Relaxed structures: MnCuCd2

Biaxial strain was applied to MnCuCd2 in the (001) plane. Positive strain is tensile. The atoms and the rest of the lattice relaxed, so that the only stress is the imposed one.

MnCuCd2 (P4/mmm), spin-polarized, relaxed in PBE (VASP):
{"group": "P4/mmm", "cell": {"a": 3.096, "c": 7.195}, "sites": [["Cd", "2h", 0.5, 0.5, 0.263], ["Cu", "1b", 0, 0, 0.5], ["Mn", "1a", 0, 0, 0]]}

MnCuCd2 (P4/mmm), -2.4% biaxial strain in the (001) plane, spin-polarized, relaxed in PBE (VASP):
{"group": "P4/mmm", "cell": {"a": 3.021, "c": 7.525}, "sites": [["Cd", "2h", 0.5, 0.5, 0.2614], ["Cu", "1b", 0, 0, 0.5], ["Mn", "1a", 0, 0, 0]]}

MnCuCd2 (P4/mmm), -1.2% biaxial strain in the (001) plane, spin-polarized, relaxed in PBE (VASP):
{"group": "P4/mmm", "cell": {"a": 3.058, "c": 7.363}, "sites": [["Cd", "2h", 0.5, 0.5, 0.2625], ["Cu", "1b", 0, 0, 0.5], ["Mn", "1a", 0, 0, 0]]}

MnCuCd2 (P4/mmm), +1.2% biaxial strain in the (001) plane, spin-polarized, relaxed in PBE (VASP):
{"group": "P4/mmm", "cell": {"a": 3.133, "c": 7.048}, "sites": [["Cd", "2h", 0.5, 0.5, 0.2632], ["Cu", "1b", 0, 0, 0.5], ["Mn", "1a", 0, 0, 0]]}

MnCuCd2 (P4/mmm), +2.4% biaxial strain in the (001) plane, spin-polarized, relaxed in PBE (VASP):
{"group": "P4/mmm", "cell": {"a": 3.17, "c": 6.888}, "sites": [["Cd", "2h", 0.5, 0.5, 0.263], ["Cu", "1b", 0, 0, 0.5], ["Mn", "1a", 0, 0, 0]]}

MnCuCd2 (P4/mmm), +2.4% biaxial strain in the (001) plane, other dimensions held, spin-polarized, relaxed in PBE (VASP):
{"group": "P4/mmm", "cell": {"a": 3.17, "c": 7.196}, "sites": [["Cd", "2h", 0.5, 0.5, 0.2644], ["Cu", "1b", 0, 0, 0.5], ["Mn", "1a", 0, 0, 0]]}
